Relaxed structures: HfCoGe

A uniaxial stress strained HfCoGe along [010]. Positive strain is tensile. The atoms and the rest of the lattice relaxed, so that the only stress is the imposed one.

HfCoGe (Pnma), relaxed in PBEsol (GPAW):
{"group": "Pnma", "cell": {"a": 6.418, "b": 3.881, "c": 7.125}, "sites": [["Co", "4c", 0.1441, 0.25, 0.4306], ["Ge", "4c", 0.2263, 0.75, 0.6063], ["Hf", "4c", 0.0089, 0.25, 0.8013]]}

HfCoGe (Pnma), relaxed in BEEF-vdW (VASP):
{"group": "Pnma", "cell": {"a": 6.479, "b": 3.921, "c": 7.218}, "sites": [["Co", "4c", 0.1444, 0.25, 0.4302], ["Ge", "4c", 0.2274, 0.75, 0.6061], ["Hf", "4c", 0.0098, 0.25, 0.8008]]}

HfCoGe (Pnma), +0.5% uniaxial strain along [010], relaxed in r2SCAN (VASP):
{"group": "Pnma", "cell": {"a": 6.439, "b": 3.907, "c": 7.11}, "sites": [["Co", "4c", 0.1418, 0.25, 0.4304], ["Ge", "4c", 0.2273, 0.75, 0.6047], ["Hf", "4c", 0.0073, 0.25, 0.7985]]}

HfCoGe (Pnma), +0.5% uniaxial strain along [010], relaxed in PBEsol (GPAW):
{"group": "Pnma", "cell": {"a": 6.41, "b": 3.901, "c": 7.109}, "sites": [["Co", "4c", 0.1445, 0.25, 0.4309], ["Ge", "4c", 0.226, 0.75, 0.606], ["Hf", "4c", 0.0079, 0.25, 0.8008]]}

HfCoGe (Pnma), +0.5% uniaxial strain along [010], relaxed in BEEF-vdW (VASP):
{"group": "Pnma", "cell": {"a": 6.472, "b": 3.941, "c": 7.202}, "sites": [["Co", "4c", 0.1449, 0.25, 0.4305], ["Ge", "4c", 0.2272, 0.75, 0.6059], ["Hf", "4c", 0.0089, 0.25, 0.8003]]}

HfCoGe (Pnma), +1% uniaxial strain along [010], relaxed in r2SCAN (VASP):
{"group": "Pnma", "cell": {"a": 6.432, "b": 3.927, "c": 7.095}, "sites": [["Co", "4c", 0.1421, 0.25, 0.4308], ["Ge", "4c", 0.2271, 0.75, 0.6046], ["Hf", "4c", 0.0064, 0.25, 0.7981]]}

HfCoGe (Pnma), +1% uniaxial strain along [010], relaxed in PBEsol (GPAW):
{"group": "Pnma", "cell": {"a": 6.404, "b": 3.92, "c": 7.093}, "sites": [["Co", "4c", 0.1449, 0.25, 0.4312], ["Ge", "4c", 0.2258, 0.75, 0.6058], ["Hf", "4c", 0.007, 0.25, 0.8003]]}

HfCoGe (Pnma), +1% uniaxial strain along [010], relaxed in BEEF-vdW (VASP):
{"group": "Pnma", "cell": {"a": 6.465, "b": 3.96, "c": 7.186}, "sites": [["Co", "4c", 0.1453, 0.25, 0.4308], ["Ge", "4c", 0.227, 0.75, 0.6056], ["Hf", "4c", 0.0079, 0.25, 0.7998]]}

HfCoGe (Pnma), +1.5% uniaxial strain along [010], relaxed in r2SCAN (VASP):
{"group": "Pnma", "cell": {"a": 6.425, "b": 3.946, "c": 7.08}, "sites": [["Co", "4c", 0.1425, 0.25, 0.4311], ["Ge", "4c", 0.2269, 0.75, 0.6045], ["Hf", "4c", 0.0055, 0.25, 0.7978]]}

HfCoGe (Pnma), +1.5% uniaxial strain along [010], relaxed in PBEsol (GPAW):
{"group": "Pnma", "cell": {"a": 6.397, "b": 3.94, "c": 7.077}, "sites": [["Co", "4c", 0.1454, 0.25, 0.4315], ["Ge", "4c", 0.2255, 0.75, 0.6056], ["Hf", "4c", 0.0061, 0.25, 0.7999]]}

HfCoGe (Pnma), +1.5% uniaxial strain along [010], relaxed in BEEF-vdW (VASP):
{"group": "Pnma", "cell": {"a": 6.458, "b": 3.98, "c": 7.17}, "sites": [["Co", "4c", 0.1459, 0.25, 0.431], ["Ge", "4c", 0.2267, 0.75, 0.6054], ["Hf", "4c", 0.0069, 0.25, 0.7993]]}

HfCoGe (Pnma), +1.5% uniaxial strain along [010], other dimensions held, relaxed in r2SCAN (VASP):
{"group": "Pnma", "cell": {"a": 6.446, "b": 3.946, "c": 7.126}, "sites": [["Co", "4c", 0.1417, 0.25, 0.4307], ["Ge", "4c", 0.2274, 0.75, 0.6041], ["Hf", "4c", 0.0063, 0.25, 0.7973]]}

HfCoGe (Pnma), +1.5% uniaxial strain along [010], other dimensions held, relaxed in PBEsol (GPAW):
{"group": "Pnma", "cell": {"a": 6.418, "b": 3.94, "c": 7.125}, "sites": [["Co", "4c", 0.1449, 0.25, 0.4312], ["Ge", "4c", 0.2259, 0.75, 0.6055], ["Hf", "4c", 0.0069, 0.25, 0.7997]]}

HfCoGe (Pnma), +1.5% uniaxial strain along [010], other dimensions held, relaxed in BEEF-vdW (VASP):
{"group": "Pnma", "cell": {"a": 6.479, "b": 3.98, "c": 7.219}, "sites": [["Co", "4c", 0.1452, 0.25, 0.4307], ["Ge", "4c", 0.2273, 0.75, 0.6053], ["Hf", "4c", 0.0079, 0.25, 0.7991]]}
